Relaxed structures: CoPt3Ni2

In CoPt3Ni2, a fraction x of the Co atoms was replaced by Fe. Every composition used one cell of 12 atoms with 2 of these sites, and the atoms and the lattice relaxed.

FePt3Ni2 (P4/mmm), spin-polarized, relaxed in PBEsol (VASP):
{"group": "P4/mmm", "cell": {"a": 2.68, "c": 10.877}, "sites": [["Fe", "1d", 0.5, 0.5, 0.5], ["Ni", "2h", 0.5, 0.5, 0.1634], ["Pt", "1a", 0, 0, 0], ["Pt", "2g", 0, 0, 0.3314]]}
